Relaxed structures: Ti2CN

Films of Ti2CN were cut with (10-10) or (11-20) faces. Each has the bulk's composition, and bare surfaces. The in-plane lattice was held at the bulk's, and all atoms relaxed.

The (11-20) surface of Ti2CN (P-3m1), 9.0 Å film, relaxed in PBE (Quantum ESPRESSO):
24
Lattice="5.1382 0 0 0 5.178 0 0 0 20.4749" pbc="T T F"
C 2.569 2.589 6.547
Ti 3.881 1.116 6.6
Ti 1.257 4.062 6.6
N 0 2.589 6.667
N 0 0 7.923
C 2.569 0 7.909
Ti 1.319 1.679 7.991
Ti 3.819 3.499 7.991
Ti 3.841 0.901 9.479
N 0 2.589 9.54
C 2.569 2.589 9.512
Ti 1.297 4.277 9.479
N 0 0 10.935
C 2.569 0 10.963
Ti 1.297 1.688 10.996
Ti 3.841 3.49 10.996
Ti 3.819 0.91 12.484
Ti 1.319 4.268 12.484
N 0 2.589 12.551
C 2.569 2.589 12.566
N 0 0 13.808
C 2.569 0 13.928
Ti 1.257 1.473 13.875
Ti 3.881 3.705 13.875
